Relaxed structures: Cd3Zn3STe5

One point defect at a time was put into Cd3Zn3STe5: Cd vacancy (site 1 of 3); Zn-on-Cd antisite (site 1 of 3); Te vacancy (site 5 of 5). The perfect cell has 24 atoms. Its lattice was held, and the atoms relaxed.

Cd3Zn3STe5 (P1), relaxed in r2SCAN:
24
Lattice="-0.0319 -4.3568 7.2397 0.0319 -4.3568 -7.2397 11.42 2.1784 -0.0505" pbc="T T T"
S 2.407 -4.357 -6.478
Cd 2.504 -4.357 -3.907
Zn 10.2 -4.356 -3.594
Zn 6.383 -2.178 -3.629
Te 5.126 -4.357 -2.819
Te 8.901 -2.178 -2.827
Te 1.246 -6.535 -2.608
Te 1.246 -2.179 -2.608
Cd 8.936 -6.535 -0.015
Cd 4.817 -4.357 -0.007
Cd 8.936 -2.178 -0.015
Cd 4.817 0 -0.007
Zn 1.422 -6.535 0.068
Zn 1.422 -2.178 0.068
S 2.375 -4.357 0.761
Te 6.291 -6.535 0.979
Te 10.39 -4.357 1.005
Te 6.291 -2.179 0.979
Te 10.39 0 1.005
Cd 2.472 -4.357 3.333
Zn 10.168 -4.356 3.646
Zn 6.351 -2.178 3.61
Te 5.094 -4.357 4.421
Te 8.869 -2.178 4.413

Cd3Zn3STe5 (P1), relaxed in PBEsol:
24
Lattice="-0.0298 -4.319 7.1687 0.0298 -4.319 -7.1687 11.313 2.1595 -0.047" pbc="T T T"
S 2.382 -4.319 -6.418
Cd 2.479 -4.319 -3.874
Zn 10.101 -4.318 -3.554
Zn 6.319 -2.159 -3.585
Te 5.069 -4.319 -2.786
Te 8.815 -2.159 -2.794
Te 1.238 -6.479 -2.589
Te 1.238 -2.16 -2.589
Cd 8.853 -6.478 -0.01
Cd 4.773 -4.319 -0.001
Cd 8.853 -2.159 -0.01
Cd 4.773 0 -0.001
Zn 1.418 -6.479 0.065
Zn 1.418 -2.16 0.065
S 2.352 -4.319 0.751
Te 6.234 -6.479 0.972
Te 10.294 -4.319 0.995
Te 6.234 -2.16 0.972
Te 10.294 0 0.995
Cd 2.449 -4.319 3.294
Zn 10.071 -4.318 3.614
Zn 6.289 -2.159 3.584
Te 5.039 -4.319 4.382
Te 8.785 -2.159 4.375

A neutral Cd vacancy (site 1 of 3) in Cd3Zn3STe5 (P1), 24-atom cell, relaxed in r2SCAN:
23
Lattice="-0.0319 -4.3568 7.2397 0.0319 -4.3568 -7.2397 11.42 2.1784 -0.0505" pbc="T T T"
S 2.373 -4.367 -6.454
Cd 2.501 -4.351 -3.876
Zn 10.178 -4.322 -3.664
Zn 6.476 -2.171 -3.628
Te 5.152 -4.353 -2.821
Te 8.945 -2.176 -2.732
Te 1.231 -6.547 -2.6
Te 1.225 -2.168 -2.594
Cd 8.996 -6.535 0.034
Cd 4.841 -4.257 0.041
Zn 1.343 -6.539 0.125
Zn 1.331 -2.189 0.136
Cd 4.81 -0.104 0.058
S 2.382 -4.356 0.769
Te 10.277 -4.16 0.94
Te 6.507 -2.171 0.879
Te 10.263 -0.201 0.942
Te 6.291 -6.538 0.969
Cd 2.491 -4.361 3.34
Zn 6.364 -2.174 3.496
Zn 10.146 -4.388 3.57
Te 5.122 -4.352 4.431
Te 8.878 -2.177 4.426

A neutral Cd vacancy (site 1 of 3) in Cd3Zn3STe5 (P1), 24-atom cell, relaxed in PBEsol:
23
Lattice="-0.0298 -4.319 7.1687 0.0298 -4.319 -7.1687 11.313 2.1595 -0.047" pbc="T T T"
S 2.347 -4.337 -6.392
Cd 2.478 -4.315 -3.838
Zn 10.066 -4.268 -3.644
Zn 6.428 -2.147 -3.579
Te 5.102 -4.312 -2.784
Te 1.213 -6.492 -2.584
Te 8.867 -2.155 -2.639
Te 1.206 -2.15 -2.577
Cd 8.925 -6.48 0.049
Zn 1.324 -6.487 0.125
Cd 4.81 -4.214 0.053
Zn 1.311 -2.178 0.135
Cd 4.771 -0.109 0.068
S 2.365 -4.32 0.758
Te 10.151 -4.084 0.907
Te 6.494 -2.147 0.857
Te 10.134 -0.242 0.911
Te 6.241 -6.483 0.965
Cd 2.47 -4.324 3.304
Zn 10.037 -4.361 3.519
Zn 6.307 -2.15 3.461
Te 5.074 -4.309 4.395
Te 8.8 -2.157 4.39

A neutral Zn-on-Cd antisite (site 1 of 3) in Cd3Zn3STe5 (P1), 24-atom cell, relaxed in r2SCAN:
24
Lattice="-0.0319 -4.3568 7.2397 0.0319 -4.3568 -7.2397 11.42 2.1784 -0.0505" pbc="T T T"
Cd 2.503 -4.356 -3.913
Zn 10.175 -4.355 -3.597
Zn 6.408 -2.178 -3.573
Te 5.131 -4.373 -2.83
Te 8.918 -2.178 -2.692
Te 1.232 -6.537 -2.625
Te 1.232 -2.177 -2.626
Cd 8.919 -6.535 0.004
Cd 4.861 -4.341 -0.002
Zn 8.98 -2.177 -0.006
Cd 4.833 -0.017 0.005
Zn 1.388 -6.521 0.061
Zn 1.38 -2.191 0.065
S 2.392 -4.347 0.748
S 2.357 -0.01 0.749
Te 6.445 -2.174 0.91
Te 6.284 -6.54 1.025
Te 10.314 -4.276 0.969
Te 10.308 -0.081 0.971
Cd 2.477 -4.358 3.326
Zn 10.144 -4.358 3.64
Zn 6.377 -2.179 3.556
Te 5.1 -4.341 4.417
Te 8.865 -2.179 4.43

A neutral Zn-on-Cd antisite (site 1 of 3) in Cd3Zn3STe5 (P1), 24-atom cell, relaxed in PBEsol:
24
Lattice="-0.0298 -4.319 7.1687 0.0298 -4.319 -7.1687 11.313 2.1595 -0.047" pbc="T T T"
Cd 2.478 -4.318 -3.878
Zn 10.078 -4.316 -3.56
Zn 6.345 -2.159 -3.528
Te 5.075 -4.336 -2.797
Te 8.834 -2.159 -2.663
Te 1.225 -6.481 -2.605
Te 1.224 -2.158 -2.605
Cd 8.837 -6.478 0.008
Cd 4.815 -4.305 0.003
Zn 8.892 -2.158 -0.003
Cd 4.789 -0.015 0.009
Zn 1.385 -6.466 0.061
Zn 1.375 -2.171 0.064
S 2.37 -4.31 0.739
S 2.336 -0.009 0.74
Te 6.381 -2.155 0.902
Te 6.228 -6.484 1.018
Te 10.218 -4.239 0.96
Te 10.213 -0.079 0.962
Cd 2.454 -4.321 3.288
Zn 6.313 -2.16 3.528
Zn 10.049 -4.322 3.606
Te 5.046 -4.303 4.378
Te 8.782 -2.16 4.391

A neutral Te vacancy (site 5 of 5) in Cd3Zn3STe5 (P1), 24-atom cell, relaxed in r2SCAN:
23
Lattice="-0.0319 -4.3568 7.2397 0.0319 -4.3568 -7.2397 11.42 2.1784 -0.0505" pbc="T T T"
S 2.46 -4.346 -6.457
Cd 2.344 -3.523 -3.807
Zn 10.369 -4.381 -3.613
Zn 6.385 -2.198 -3.575
Te 1.443 -6.575 -2.794
Te 5.052 -4.339 -2.83
Te 8.97 -2.222 -2.847
Zn 1.482 -6.57 -0.147
Cd 8.916 -6.547 -0.031
Cd 4.851 -4.353 -0.018
Cd 8.94 -2.163 -0.027
Cd 4.858 -0.009 -0.034
Zn 1.602 -2.183 0.71
S 2.414 -4.376 0.77
Te 10.443 -4.361 0.887
Te 6.31 -6.541 1.003
Te 6.324 -2.179 0.988
Te 10.423 0.007 0.963
Zn 9.761 -4.348 3.377
Cd 2.279 -5.048 3.464
Zn 6.261 -2.174 3.624
Te 5.047 -4.388 4.4
Te 8.867 -2.14 4.386

A neutral Te vacancy (site 5 of 5) in Cd3Zn3STe5 (P1), 24-atom cell, relaxed in PBEsol:
23
Lattice="-0.0298 -4.319 7.1687 0.0298 -4.319 -7.1687 11.313 2.1595 -0.047" pbc="T T T"
S 2.432 -4.294 -6.393
Cd 2.278 -3.556 -3.769
Zn 10.259 -4.332 -3.555
Zn 6.322 -2.168 -3.529
Te 1.449 -6.496 -2.802
Te 4.982 -4.296 -2.807
Te 8.885 -2.187 -2.813
Zn 1.489 -6.489 -0.163
Cd 8.836 -6.485 -0.028
Cd 4.813 -4.318 -0.019
Cd 8.858 -2.147 -0.021
Cd 4.812 -0.007 -0.028
Zn 1.581 -2.163 0.717
S 2.398 -4.35 0.77
Te 10.362 -4.322 0.862
Te 6.254 -6.484 0.997
Te 6.264 -2.16 0.98
Te 10.312 0.008 0.97
Cd 2.241 -5.041 3.41
Zn 9.759 -4.302 3.361
Zn 6.198 -2.159 3.6
Te 8.785 -2.12 4.347
Te 4.962 -4.35 4.355
